Computed properties of SbBiO4 (Cmcm)

This crystal was modelled from ReBiO4 (Cmcm) by replacing Re by Sb.

Method
We optimised the atoms and lattice with plane-wave LDA in VASP, keeping the symmetry. We then ran the hybrid HSE06 (VASP) on the result. For comparison we relaxed it with the machine-learned potential PET-MAD-S 1.6.

Computing times, on virtual CPUs of a shared server
Method | k-points | One run
LDA (VASP) | 8×6×8 | 2.1 min on 6 CPUs
rSCAN (VASP) | 8×6×8 | 3.9 min on 8 CPUs
HSE06 (VASP) | 4×3×4 | 9.9 min on 16 CPUs
PET-MAD-S 1.6 | n/a | under 1 s on 1 CPU
One run is the wall time to compute the 12-atom cell from scratch, at fixed geometry with those k-points, plus any analysis of its bands, orbitals and charges, which differs between methods.

A machine-learned potential finds that this structure, once disturbed, distorts and gains at least 36 meV per atom. Spin-orbit coupling is left out of the properties listed below, though the crystal holds Bi.

Structure
The crystal is orthorhombic (Cmcm). Its primitive cell in extended XYZ format, in Å:
12
Lattice="0 3.9287 0 5.4898 0 0 0 1.9644 -7.4585" pbc="T T T"
O 5.442 3.929 -2.837
O 0.048 1.964 -4.621
O 2.697 1.964 -4.621
O 2.792 3.929 -2.837
O 0 0 0
O 2.745 0 0
O 4.117 1.964 -1.591
O 1.372 3.929 -5.867
Sb 4.117 3.929 -1.326
Sb 1.372 1.964 -6.133
Bi 4.117 3.929 -4.686
Bi 1.372 1.964 -2.772

Properties
Property | Method and value
Band gap (eV) | LDA gives 1.76, HSE06 gives 3.31
Formation energy (eV/atom) | LDA gives −1.676
Volume per atom (Å³) | LDA gives 13.41, PET-MAD-S 1.6 gives 13.66
Harmonic-mean electron mass (m_e) | LDA gives 0.878

In LDA the gap is indirect; the valence edge is mainly O p; the conduction edge is mainly Sb s and O p. In GPAW, LDA gives a band gap of 1.97 eV. Local-orbital PBEsol in the program CP2K disagrees on the formation energy, giving −1.156 eV/atom.

Stability
At 0 K, local-orbital PBEsol in the program CP2K finds it unstable, with imaginary vibration at the zone centre (down to 152i cm⁻¹).